Computed properties of Nb2Ru3Co3 (P-4m2)

The starting structure is that of NbRu3 (Pm-3m), with half of the Ru replaced by Co in one ordered arrangement.

Structure relaxed by PBEsol in the program VASP. Relaxed separately: the machine-learned potential PET-OMat-S.

Computing times, on virtual CPUs of a shared server
Method | k-points | One run
PBEsol (VASP) | 10×10×5 | 3 min on 1 CPU
r2SCAN (VASP) | 10×10×5 | 3.1 min on 6 CPUs
PET-OMat-S | n/a | under 1 s on 1 CPU
One run is the wall time to compute the 8-atom cell from scratch, at fixed geometry with those k-points, plus any analysis of its bands, orbitals and charges, which differs between methods.

The density of states is a broadened average over interpolated bands, and can be 20% or more from the value at the Fermi level itself. The properties listed below are for a state with no moment on Co. The k-mesh alone can make changes of about 3% in the density of states, so its trend here is hardly resolved.

data_Nb2Ru3Co3
_symmetry_space_group_name_H-M 'P-4m2'
_symmetry_Int_Tables_number 115
_cell_length_a 3.741
_cell_length_b 3.741
_cell_length_c 7.408
_cell_angle_alpha 90
_cell_angle_beta 90
_cell_angle_gamma 90
loop_
_atom_site_label
_atom_site_fract_x
_atom_site_fract_y
_atom_site_fract_z
Co1 0.5 0 0.2563
Co2 0.5 0.5 0.5
Nb1 0 0 0
Nb2 0 0 0.5
Ru1 0.5 0.5 0
Ru2 0 0.5 0.2562

Property | Method and value
Formation energy (eV/atom) | PBEsol gives −0.160, PET-OMat-S gives −0.120
Volume per atom (Å³) | PBEsol gives 12.96, PET-OMat-S gives 13.56
Bulk modulus (GPa) | PET-OMat-S gives 228
Density of states at E_F (states/eV per atom) | PBEsol gives 1.08

It has no band gap in PBEsol, and the states at the Fermi level are mainly Co d and Ru d.

At 0 K, PET-OMat-S finds no imaginary vibration in a supercell of 32 atoms.